Relaxed structures: SrH2PbO2BrCl

A uniaxial stress strained SrH2PbO2BrCl along [100]. Positive strain is tensile. Indices refer to the conventional cell of the ordered crystal (Cm). The atoms and the rest of the lattice relaxed, so that the only stress is the imposed one.

SrH2PbO2BrCl (Cm), relaxed in r2SCAN (our DFT code):
{"group": "Cm", "cell": {"a": 11.442, "b": 4.024, "c": 7.326, "beta": 117.15}, "sites": [["Br", "2a", 0.23, 0.5, 0.0402], ["Cl", "2a", 0.0786, 0.5, 0.3764], ["H", "2a", 0.045, 0, 0.6052], ["H", "2a", 0.2946, 0, 0.8351], ["O", "2a", 0.3765, 0, 0.827], ["O", "2a", 0.4743, 0.5, 0.6427], ["Pb", "2a", 0.354, 0, 0.4955], ["Sr", "2a", 0.0034, 0, 0.0105]]}

SrH2PbO2BrCl (Cm), relaxed in MS0 (VASP):
{"group": "Cm", "cell": {"a": 11.509, "b": 4.036, "c": 7.341, "beta": 116.67}, "sites": [["Br", "2a", 0.231, 0.5, 0.044], ["Cl", "2a", 0.077, 0.5, 0.3746], ["H", "2a", 0.0434, 0, 0.6003], ["H", "2a", 0.2952, 0, 0.8361], ["O", "2a", 0.3771, 0, 0.8286], ["O", "2a", 0.4743, 0.5, 0.6415], ["Pb", "2a", 0.3549, 0, 0.4969], ["Sr", "2a", 0.0038, 0, 0.0106]]}

SrH2PbO2BrCl (Cm), +1% uniaxial strain along [100], relaxed in r2SCAN (our DFT code):
{"group": "Cm", "cell": {"a": 11.556, "b": 4.015, "c": 7.309, "beta": 117.19}, "sites": [["Br", "2a", 0.2294, 0.5, 0.0393], ["Cl", "2a", 0.078, 0.5, 0.3763], ["H", "2a", 0.0442, 0, 0.6054], ["H", "2a", 0.2959, 0, 0.8356], ["O", "2a", 0.377, 0, 0.8275], ["O", "2a", 0.474, 0.5, 0.6423], ["Pb", "2a", 0.3544, 0, 0.4946], ["Sr", "2a", 0.0037, 0, 0.0115]]}

SrH2PbO2BrCl (Cm), +1% uniaxial strain along [100], relaxed in PBEsol (our DFT code):
{"group": "Cm", "cell": {"a": 11.417, "b": 3.968, "c": 7.212, "beta": 116.83}, "sites": [["Br", "2a", 0.2325, 0.5, 0.0464], ["Cl", "2a", 0.0773, 0.5, 0.3758], ["H", "2a", 0.0434, 0, 0.5943], ["H", "2a", 0.2951, 0, 0.8435], ["O", "2a", 0.3768, 0, 0.8302], ["O", "2a", 0.4752, 0.5, 0.6412], ["Pb", "2a", 0.3518, 0, 0.491], ["Sr", "2a", 0.0045, 0, 0.01]]}

SrH2PbO2BrCl (Cm), +1% uniaxial strain along [100], relaxed in MS0 (VASP):
{"group": "Cm", "cell": {"a": 11.623, "b": 4.03, "c": 7.32, "beta": 116.74}, "sites": [["Br", "2a", 0.2299, 0.5, 0.0429], ["Cl", "2a", 0.0761, 0.5, 0.3745], ["H", "2a", 0.043, 0, 0.6011], ["H", "2a", 0.2965, 0, 0.8364], ["O", "2a", 0.3777, 0, 0.829], ["O", "2a", 0.474, 0.5, 0.6411], ["Pb", "2a", 0.3557, 0, 0.496], ["Sr", "2a", 0.0038, 0, 0.0114]]}

SrH2PbO2BrCl (Cm), +2% uniaxial strain along [100], relaxed in r2SCAN (our DFT code):
{"group": "Cm", "cell": {"a": 11.67, "b": 4.009, "c": 7.291, "beta": 117.28}, "sites": [["Br", "2a", 0.2283, 0.5, 0.0379], ["Cl", "2a", 0.0772, 0.5, 0.3762], ["H", "2a", 0.0437, 0, 0.6062], ["H", "2a", 0.2973, 0, 0.836], ["O", "2a", 0.3776, 0, 0.8279], ["O", "2a", 0.4736, 0.5, 0.6419], ["Pb", "2a", 0.3549, 0, 0.4939], ["Sr", "2a", 0.0039, 0, 0.0124]]}

SrH2PbO2BrCl (Cm), +2% uniaxial strain along [100], relaxed in PBEsol (our DFT code):
{"group": "Cm", "cell": {"a": 11.53, "b": 3.959, "c": 7.194, "beta": 116.84}, "sites": [["Br", "2a", 0.2317, 0.5, 0.0454], ["Cl", "2a", 0.0766, 0.5, 0.3758], ["H", "2a", 0.0425, 0, 0.5941], ["H", "2a", 0.2967, 0, 0.8445], ["O", "2a", 0.3774, 0, 0.8309], ["O", "2a", 0.4748, 0.5, 0.6406], ["Pb", "2a", 0.3522, 0, 0.4903], ["Sr", "2a", 0.0048, 0, 0.0109]]}

SrH2PbO2BrCl (Cm), +2% uniaxial strain along [100], relaxed in MS0 (VASP):
{"group": "Cm", "cell": {"a": 11.739, "b": 4.023, "c": 7.302, "beta": 116.78}, "sites": [["Br", "2a", 0.229, 0.5, 0.0422], ["Cl", "2a", 0.0751, 0.5, 0.3743], ["H", "2a", 0.0424, 0, 0.6014], ["H", "2a", 0.2978, 0, 0.8367], ["O", "2a", 0.3782, 0, 0.8294], ["O", "2a", 0.4739, 0.5, 0.6409], ["Pb", "2a", 0.3563, 0, 0.4952], ["Sr", "2a", 0.004, 0, 0.0123]]}

SrH2PbO2BrCl (Cm), +3% uniaxial strain along [100], relaxed in r2SCAN (our DFT code):
{"group": "Cm", "cell": {"a": 11.785, "b": 4.002, "c": 7.275, "beta": 117.33}, "sites": [["Br", "2a", 0.2274, 0.5, 0.0371], ["Cl", "2a", 0.0763, 0.5, 0.376], ["H", "2a", 0.0431, 0, 0.6066], ["H", "2a", 0.2986, 0, 0.8365], ["O", "2a", 0.3782, 0, 0.8284], ["O", "2a", 0.4733, 0.5, 0.6416], ["Pb", "2a", 0.3555, 0, 0.4932], ["Sr", "2a", 0.0042, 0, 0.0132]]}

SrH2PbO2BrCl (Cm), +3% uniaxial strain along [100], relaxed in PBEsol (our DFT code):
{"group": "Cm", "cell": {"a": 11.643, "b": 3.953, "c": 7.177, "beta": 116.87}, "sites": [["Br", "2a", 0.2308, 0.5, 0.0445], ["Cl", "2a", 0.0757, 0.5, 0.3757], ["H", "2a", 0.0417, 0, 0.5941], ["H", "2a", 0.2981, 0, 0.8452], ["O", "2a", 0.378, 0, 0.8315], ["O", "2a", 0.4744, 0.5, 0.6402], ["Pb", "2a", 0.3527, 0, 0.4897], ["Sr", "2a", 0.0051, 0, 0.0117]]}

SrH2PbO2BrCl (Cm), +3% uniaxial strain along [100], relaxed in MS0 (VASP):
{"group": "Cm", "cell": {"a": 11.854, "b": 4.017, "c": 7.284, "beta": 116.84}, "sites": [["Br", "2a", 0.2281, 0.5, 0.0416], ["Cl", "2a", 0.074, 0.5, 0.374], ["H", "2a", 0.0418, 0, 0.6017], ["H", "2a", 0.2991, 0, 0.8372], ["O", "2a", 0.3787, 0, 0.8299], ["O", "2a", 0.4737, 0.5, 0.6406], ["Pb", "2a", 0.357, 0, 0.4944], ["Sr", "2a", 0.0042, 0, 0.013]]}

SrH2PbO2BrCl (Cm), +3% uniaxial strain along [100], other dimensions held, relaxed in r2SCAN (our DFT code):
{"group": "Cm", "cell": {"a": 11.785, "b": 4.024, "c": 7.372, "beta": 117.84}, "sites": [["Br", "2a", 0.2279, 0.5, 0.0391], ["Cl", "2a", 0.0759, 0.5, 0.3736], ["H", "2a", 0.0438, 0, 0.6101], ["H", "2a", 0.2979, 0, 0.8328], ["O", "2a", 0.378, 0, 0.8265], ["O", "2a", 0.4735, 0.5, 0.6432], ["Pb", "2a", 0.3561, 0, 0.4953], ["Sr", "2a", 0.0035, 0, 0.0118]]}

SrH2PbO2BrCl (Cm), +3% uniaxial strain along [100], other dimensions held, relaxed in PBEsol (our DFT code):
{"group": "Cm", "cell": {"a": 11.643, "b": 3.975, "c": 7.276, "beta": 117.45}, "sites": [["Br", "2a", 0.2314, 0.5, 0.047], ["Cl", "2a", 0.075, 0.5, 0.3732], ["H", "2a", 0.0426, 0, 0.5981], ["H", "2a", 0.2972, 0, 0.8409], ["O", "2a", 0.3778, 0, 0.8294], ["O", "2a", 0.4748, 0.5, 0.642], ["Pb", "2a", 0.3534, 0, 0.4915], ["Sr", "2a", 0.0044, 0, 0.0103]]}

SrH2PbO2BrCl (Cm), +3% uniaxial strain along [100], other dimensions held, relaxed in MS0 (VASP):
{"group": "Cm", "cell": {"a": 11.854, "b": 4.036, "c": 7.385, "beta": 117.36}, "sites": [["Br", "2a", 0.2286, 0.5, 0.0438], ["Cl", "2a", 0.0735, 0.5, 0.3716], ["H", "2a", 0.0425, 0, 0.6053], ["H", "2a", 0.2983, 0, 0.8333], ["O", "2a", 0.3785, 0, 0.8279], ["O", "2a", 0.4739, 0.5, 0.6423], ["Pb", "2a", 0.3575, 0, 0.4965], ["Sr", "2a", 0.0037, 0, 0.0118]]}
